Ba2TlP2 (Cmc21)

Ba2TlP2 was derived from Ba2InP2 (Cmc21) by replacing In by Tl.

Structure relaxed by r2SCAN in the program VASP. Relaxed separately: PBEsol (VASP) and the machine-learned potential PET-OMat-S.

Computing times, on virtual CPUs of a shared Intel Xeon server
Method | k-points | One run
r2SCAN (VASP) | 7×7×4 | not given
r2SCAN (GPAW) | 7×7×4 | 7.1 min on 8 CPUs
PBEsol (VASP) | 7×7×4 | not given
rMS-RPBEl (VASP) | 7×7×4 | not given
HSE06 (VASP) | 8×8×4 | not given
PET-OMat-S | n/a | under 1 s on 1 CPU
One run is the wall time to compute the 10-atom cell from scratch, at fixed geometry with those k-points, plus any analysis of its bands, orbitals and charges, which differs between methods. HSE06 (VASP) takes its exact exchange from every second k-point along each axis.

The formation energy's elemental references include orthorhombic P. The density of states is a broadened average over interpolated bands, and can be 20% or more from the value at the Fermi level itself.

{"space_group": "Cmc21 (No. 36)", "abc_angstrom": [4.488, 17.008, 8.639], "angles": [90, 90, 90], "sites": [["P", "4a", 0, 0.1824, 0.755], ["P", "4a", 0, 0.5491, 0.2005], ["Tl", "4a", 0, 0.4043, 0.3461], ["Ba", "4a", 0, 0.0445, 0.4987], ["Ba", "4a", 0, 0.1969, 0.1322]]}

Property | r2SCAN | PBEsol | PET-OMat-S
Formation energy (eV/atom) | −0.896 | −0.760 | −0.725
Volume per atom (Å³) | 32.97 | 31.39 | 33.56
Density of states at E_F (states/eV per atom) | 0.29 | 0.30 | n/a

It has no band gap in r2SCAN, and the states at the Fermi level are mainly P p and Tl s. It has none in HSE06 either. With 9×9×5 k-points in place of 7×7×4, r2SCAN gives a density of states at E_F of 0.25 states/eV per atom.

At 0 K, PET-OMat-S finds almost no stiffness against one strain.